V2Al2B (Amm2)

This crystal was built from V2B3 (Cmcm) by replacing 66.7% of the B by Al in an ordered pattern.

r2SCAN: meta-GGA DFT (VASP), gave the structure
PBEsol: plane-wave DFT (GPAW), relaxed for itself
PET-MAD-S 1.6: machine-learned potential, relaxed for itself
TM: meta-GGA DFT (VASP), at the r2SCAN geometry

Computing times, on virtual CPUs of a shared AMD EPYC server
Method | k-points | One run
r2SCAN (VASP) | 9×9×9 | not given
r2SCAN (GPAW) | 9×9×9 | 20 min on 8 CPUs
PBEsol (GPAW) | 9×9×9 | 6.8 min on 8 CPUs
TM (VASP) | 9×9×9 | not given
PET-MAD-S 1.6 | n/a | under 1 s on 1 CPU
One run is the wall time to compute the 10-atom cell from scratch, at fixed geometry with those k-points, plus any analysis of its bands, orbitals and charges, which differs between methods.

An atom moved by 1.0 Å as the cell relaxed, so its bonds may not be those that it was built with. The cell's proportions changed by 56% as it relaxed. A machine-learned potential finds that this structure, once disturbed, distorts and gains at least 48 meV per atom. TM is Tao and Mo's meta-GGA, which comes from an expansion of the density matrix. The density of states is a broadened average over interpolated bands, and can be 20% or more from the value at the Fermi level itself.

Method | Formation energy (eV/atom) | Volume per atom (Å³) | Bulk modulus (GPa) | Density of states within 0.4 eV of E_F (states/eV per atom)
r2SCAN | −0.111 | 13.29 | n/a | 0.56
PBEsol | −0.082 | 13.18 | n/a | 0.64
PET-MAD-S 1.6 | −0.144 | 13.37 | 130 | n/a
TM | n/a | n/a | n/a | 0.61

It has no band gap in r2SCAN, and the states at the Fermi level are mainly V d.

At 0 K, PET-MAD-S 1.6 finds no imaginary vibration in a supercell of 40 atoms.

Orthorhombic, Amm2 (No. 38), with a = 2.994 Å, b = 3.073 Å, c = 28.881 Å
Al 2a (0, 0, 0.6066), 2b (1/2, 0, 0.4697), 2a (0, 0, 0.3347), 2b (1/2, 0, 0.6867)
B 2b (1/2, 0, 0.3939), 2a (0, 0, 0.5316)
V 2a (0, 0, 0.9067), 2b (1/2, 0, 0.0459), 2a (0, 0, 0.2413), 2b (1/2, 0, 0.7829)